Crystal record: TiSn3S4Se4 (Cm)

The starting structure is that of SnS2 (Fd-3m), with 1/4 of the Sn replaced by Ti and 1/2 of the S replaced by Se in one ordered arrangement.

How was it computed?
VASP relaxed the cell in r2SCAN, with PBE PAW potentials (S, Ti_sv, Se, Sn_d), a 450 eV cutoff, Gaussian smearing of 0.02 eV. That geometry also served for the hybrid HSE06 (VASP). A copy was also relaxed with PBEsol (VASP).

Computing times, on virtual CPUs of a shared Intel Xeon server
Method | k-points | One run
r2SCAN (VASP) | 4×4×4 | not given
r2SCAN (GPAW) | 4×4×4 | 5.7 min on 8 CPUs
PBEsol (VASP) | 4×4×4 | not given
SCAN (VASP) | 4×4×4 | not given
HSE06 (VASP) | 3×3×3 | not given
One run is the wall time to compute the 12-atom cell from scratch, at fixed geometry with those k-points, plus any analysis of its bands, orbitals and charges, which differs between methods.

The formation energy's elemental references include the S8 molecule.

What does the calculation predict?
Property | r2SCAN | HSE06 | PBEsol
Band gap (eV) | 0.37 | 0.76 | 0.00
Formation energy (eV/atom) | −0.651 | n/a | −0.554
Volume per atom (Å³) | 24.74 | n/a | 23.99
Harmonic-mean electron mass (m_e) | 0.491 | n/a | n/a
Harmonic-mean hole mass (m_e) | 0.79 | n/a | n/a

In r2SCAN the gap is indirect; the valence edge is mainly Se p; the conduction edge is mainly Se p and Sn s.

What is known of its stability?
At 0 K, the machine-learned potential PET-OMAD-S finds no imaginary vibration at the zone centre.

Where are the atoms?
The crystal is monoclinic, Cm (No. 8), with a = 12.643 Å, b = 7.569 Å, c = 7.395 Å, β = 123.0°. Its sites are S 4b (0.1203, 0.267, 0.612), 2a (0.3974, 0, 0.151), 2a (0.8616, 0, 0.596); Ti 2a (0.6362, 0, 0.406); Se 2a (0.3702, 0, 0.629), 4b (0.1221, 0.253, 0.134), 2a (0.8791, 0, 0.116); Sn 4b (0.3738, 0.244, 0.366), 2a (0.6230, 0, 0.875).